Relaxed structures: NiCu2Al3

Films of NiCu2Al3 were cut with (110) or (101) faces. Each has the bulk's composition, and bare surfaces. Indices refer to the conventional cell of the ordered crystal (P4/mmm). On the cubic axes of the simpler crystal in which Ni and Cu aren't told apart, (110) is of the type {110} and (101) is of the type {310}. The in-plane lattice was held at the bulk's, and all atoms relaxed.

NiCu2Al3 (P4/mmm), relaxed in r2SCAN:
{"group": "P4/mmm", "cell": {"a": 2.903, "c": 8.883}, "sites": [["Al", "1d", 0.5, 0.5, 0.5], ["Al", "2h", 0.5, 0.5, 0.1562], ["Cu", "2g", 0, 0, 0.33], ["Ni", "1a", 0, 0, 0]]}

NiCu2Al3 (P4/mmm), relaxed in r2SCAN+rVV10:
{"group": "P4/mmm", "cell": {"a": 2.897, "c": 8.857}, "sites": [["Al", "1d", 0.5, 0.5, 0.5], ["Al", "2h", 0.5, 0.5, 0.1564], ["Cu", "2g", 0, 0, 0.33], ["Ni", "1a", 0, 0, 0]]}

The (110) surface of NiCu2Al3 (P4/mmm), 10.4 Å film, relaxed in r2SCAN:
30
Lattice="8.8808 0 0 0 4.1061 0 0 0 21.3574" pbc="T T F"
Al 4.44 0 6.45
Al 1.395 0 6.487
Al 7.486 0 6.487
Cu 2.896 2.053 6.571
Cu 5.985 2.053 6.571
Ni 0 2.053 6.694
Ni 0 0 8.631
Cu 2.941 0 8.623
Cu 5.94 0 8.623
Al 1.403 2.053 8.618
Al 4.44 2.053 8.561
Al 7.478 2.053 8.618
Al 1.398 0 10.679
Al 4.44 0 10.679
Al 7.483 0 10.679
Ni 0 2.053 10.679
Cu 2.947 2.053 10.679
Cu 5.934 2.053 10.679
Ni 0 0 12.727
Cu 2.941 0 12.734
Cu 5.94 0 12.734
Al 1.403 2.053 12.739
Al 7.478 2.053 12.739
Al 4.44 2.053 12.797
Ni 0 2.053 14.664
Cu 2.896 2.053 14.786
Cu 5.985 2.053 14.786
Al 1.395 0 14.87
Al 4.44 0 14.908
Al 7.486 0 14.87

The (110) surface of NiCu2Al3 (P4/mmm), 10.4 Å film, relaxed in PBEsol:
30
Lattice="8.8581 0 0 0 4.1069 0 0 0 21.3574" pbc="T T F"
Al 4.429 0 6.436
Al 1.393 0 6.475
Al 7.466 0 6.475
Cu 2.887 2.053 6.575
Cu 5.971 2.053 6.575
Ni 0 2.053 6.695
Ni 0 0 8.626
Cu 2.934 0 8.619
Cu 5.924 0 8.619
Al 1.401 2.053 8.62
Al 4.429 2.053 8.56
Al 7.457 2.053 8.62
Al 1.395 0 10.679
Al 4.429 0 10.679
Al 7.463 0 10.679
Ni 0 2.053 10.679
Cu 2.94 2.053 10.679
Cu 5.919 2.053 10.679
Ni 0 0 12.731
Cu 2.934 0 12.738
Cu 5.924 0 12.738
Al 1.401 2.053 12.737
Al 7.457 2.053 12.737
Al 4.429 2.053 12.797
Ni 0 2.053 14.663
Cu 2.887 2.053 14.783
Cu 5.971 2.053 14.783
Al 1.393 0 14.882
Al 4.429 0 14.922
Al 7.466 0 14.882

The (110) surface of NiCu2Al3 (P4/mmm), 10.4 Å film, relaxed in r2SCAN+rVV10:
30
Lattice="8.8601 0 0 0 4.0966 0 0 0 21.3574" pbc="T T F"
Al 1.393 0 6.488
Al 4.43 0 6.452
Al 7.467 0 6.488
Cu 2.89 2.048 6.583
Cu 5.97 2.048 6.583
Ni 0 2.048 6.702
Ni 0 0 8.633
Cu 2.934 0 8.625
Cu 5.927 0 8.625
Al 1.401 2.048 8.623
Al 4.43 2.048 8.567
Al 7.459 2.048 8.623
Al 1.396 0 10.679
Al 4.43 0 10.679
Al 7.465 0 10.679
Ni 0 2.048 10.679
Cu 2.941 2.048 10.679
Cu 5.92 2.048 10.679
Ni 0 0 12.725
Cu 2.934 0 12.732
Cu 5.927 0 12.732
Al 1.401 2.048 12.734
Al 7.459 2.048 12.734
Al 4.43 2.048 12.791
Ni 0 2.048 14.655
Cu 2.89 2.048 14.775
Cu 5.97 2.048 14.775
Al 1.393 0 14.87
Al 4.43 0 14.906
Al 7.467 0 14.87

The (101) surface of NiCu2Al3 (P4/mmm), 11.2 Å film, relaxed in r2SCAN:
24
Lattice="9.3419 0 0 0 2.9035 0 0 0 23.2862" pbc="T T F"
Al 0.455 1.452 6.586
Cu 5.469 0 6.758
Al 3.554 1.452 7.333
Ni 8.2 0 7.617
Cu 1.668 0 8.258
Al 6.439 1.452 8.468
Cu 4.479 0 9.391
Al 9.099 1.452 9.357
Al 2.581 1.452 10.183
Ni 7.282 0 10.308
Al 5.508 1.452 11.21
Cu 0.793 0 11.253
Cu 3.565 0 12.033
Al 8.193 1.452 12.077
Ni 6.419 0 12.978
Al 1.777 1.452 13.103
Cu 9.222 0 13.895
Al 4.602 1.452 13.929
Al 7.262 1.452 14.818
Cu 2.69 0 15.028
Ni 5.5 0 15.669
Al 0.805 1.452 15.953
Cu 8.232 0 16.528
Al 3.903 1.452 16.7

The (101) surface of NiCu2Al3 (P4/mmm), 11.2 Å film, relaxed in PBEsol:
24
Lattice="9.3208 0 0 0 2.904 0 0 0 23.2862" pbc="T T F"
Al 0.464 1.452 6.577
Cu 5.455 0 6.776
Al 3.523 1.452 7.29
Ni 8.19 0 7.627
Cu 1.664 0 8.269
Al 6.432 1.452 8.474
Cu 4.46 0 9.368
Al 9.086 1.452 9.365
Al 2.575 1.452 10.18
Ni 7.276 0 10.319
Al 5.491 1.452 11.195
Cu 0.793 0 11.261
Cu 3.556 0 12.025
Al 8.179 1.452 12.092
Ni 6.394 0 12.967
Al 1.773 1.452 13.106
Cu 9.21 0 13.918
Al 4.584 1.452 13.922
Al 7.238 1.452 14.812
Cu 2.685 0 15.018
Ni 5.48 0 15.659
Al 0.826 1.452 15.996
Cu 8.215 0 16.51
Al 3.884 1.452 16.709

The (101) surface of NiCu2Al3 (P4/mmm), 11.2 Å film, relaxed in r2SCAN+rVV10:
24
Lattice="9.3202 0 0 0 2.8967 0 0 0 23.2862" pbc="T T F"
Al 0.466 1.448 6.589
Cu 5.469 0 6.762
Al 3.548 1.448 7.327
Ni 8.184 0 7.62
Cu 1.67 0 8.275
Al 6.426 1.448 8.477
Cu 4.467 0 9.385
Al 9.082 1.448 9.358
Al 2.579 1.448 10.191
Ni 7.271 0 10.314
Cu 0.788 0 11.25
Al 5.493 1.448 11.204
Cu 3.561 0 12.037
Al 8.176 1.448 12.082
Ni 6.397 0 12.972
Al 1.77 1.448 13.095
Cu 9.202 0 13.901
Al 4.587 1.448 13.928
Al 7.243 1.448 14.81
Cu 2.678 0 15.012
Ni 5.485 0 15.666
Al 0.8 1.448 15.959
Cu 8.2 0 16.524
Al 3.882 1.448 16.698
